ScZr4TiSi4 (P4/m)

The starting structure is a calculated one, made by putting other elements into a structure from the Materials Project or the Crystallography Open Database and relaxing it with the learned potential PET-OMat.

r2SCAN: meta-GGA DFT (our DFT code), gave the structure
PBEsol: plane-wave DFT (our DFT code), relaxed for itself

Computing times, on virtual CPUs of a shared AMD EPYC server
Method | k-points | One run
r2SCAN (our DFT code) | 5×5×8 | 55 s on 1 CPU
PBEsol (our DFT code) | 5×5×8 | 32 s on 1 CPU
r2SCAN+SOC (VASP) | 5×5×8 | not given
MS1 (VASP) | 5×5×8 | not given
HSE06 (our DFT code) | 5×5×8 | 63 s on 4 CPUs
HISS+SOC (our DFT code) | 5×5×8 | 3.1 min on 16 CPUs
One run is the wall time to compute the 10-atom cell from scratch, at fixed geometry with those k-points, plus any analysis of its bands, orbitals and charges, which differs between methods.

The resistivity is only the part that phonons cause in a perfect, ordered crystal, by the Boltzmann equation with harmonic phonons and no thermal expansion. In tests, half of 74 compounds measured 1.1 to 2 times r2SCAN's value, or 1.2 to 2.1 times PBEsol's, in part from their defects. A quarter measured more, carbides often several times as much, and a few about a third less than was computed. With a mean free path under about 3 nm a real metal's resistivity begins to saturate. That is left out, and may be why PBEsol puts titanium's and vanadium's about 25% high. Vanadium's is 60% high in r2SCAN, which makes its coupling too strong. The mean over directions is the inverse of the mean conductivity, and is near a polycrystal's value.

The crystal is tetragonal, P4/m (No. 83), with a = 6.973 Å, c = 3.752 Å. Its sites are Si 4j (0.378, 0.127, 0); Sc 1a (0, 0, 0); Ti 1c (1/2, 1/2, 0); Zr 4k (0.179, 0.333, 1/2).

Formation energy (eV/atom): r2SCAN gives −0.888, PBEsol gives −0.909
Volume per atom (Å³): r2SCAN gives 18.25, PBEsol gives 17.76
Resistivity from phonons at 300 K (mean over directions), in μΩ cm: r2SCAN gives 84.0, PBEsol gives 79.7
Bulk modulus (GPa): PBEsol gives 136

It has no band gap in r2SCAN. It has none in HSE06 or HISS+SOC either.

At 0 K, r2SCAN finds no imaginary vibration in a supercell of 160 atoms.